Computed properties of Mo4CP2 (P-62m)

Mo4CP2 was derived from V4CP2 (P-62m) by replacing V by Mo.

Method
PBE: plane-wave DFT (GPAW), gave the structure
SevenNet-l3i5: machine-learned potential, relaxed for itself
SCAN: meta-GGA DFT (VASP), at the PBE geometry

Computing times, on virtual CPUs of a shared server
Method | k-points | One run
PBE (GPAW) | 4×4×11 | 3.3 min on 8 CPUs
SCAN (VASP) | 4×4×11 | not given
SevenNet-l3i5 | n/a | 1.6 s on 1 CPU
One run is the wall time to compute the 21-atom cell from scratch, at fixed geometry with those k-points, plus any analysis of its bands, orbitals and charges, which differs between methods.

A machine-learned potential finds that this structure, once disturbed, distorts and gains at least 7 meV per atom. The density of states is a broadened average over interpolated bands, and can be 20% or more from the value at the Fermi level itself. The formation energy's elemental references include diamond-cubic C and orthorhombic P.

Properties
Formation energy (eV/atom): PBE gives −0.407, SevenNet-l3i5 gives −0.400
Volume per atom (Å³): PBE gives 13.36, SevenNet-l3i5 gives 13.30
Density of states within 0.4 eV of E_F (states/eV per atom): PBE gives 0.63, SCAN gives 0.57

It has no band gap in PBE, and the states at the Fermi level are mainly Mo d.

Stability
At 0 K, SevenNet-l3i5 finds it unstable against strain.

Structure
The crystal is hexagonal (P-62m). Its primitive cell in extended XYZ format, in Å:
21
Lattice="5.0254 0 8.7043 5.0254 0 -8.7043 0 3.2064 0" pbc="T T T"
C 3.314 0 -5.741
C 3.422 0 0
C 3.314 0 5.741
P 0 0 0
P 5.025 1.603 2.901
P 5.025 1.603 -2.901
P 1.431 1.603 -2.479
P 7.188 1.603 0
P 1.431 1.603 2.479
Mo 4.081 1.603 7.068
Mo 1.889 1.603 0
Mo 4.081 1.603 -7.068
Mo 2.656 1.603 -4.6
Mo 4.74 1.603 0
Mo 2.656 1.603 4.6
Mo 3.392 0 2.095
Mo 5.144 0 4.719
Mo 6.54 0 1.89
Mo 6.54 0 -1.89
Mo 5.144 0 -4.719
Mo 3.392 0 -2.095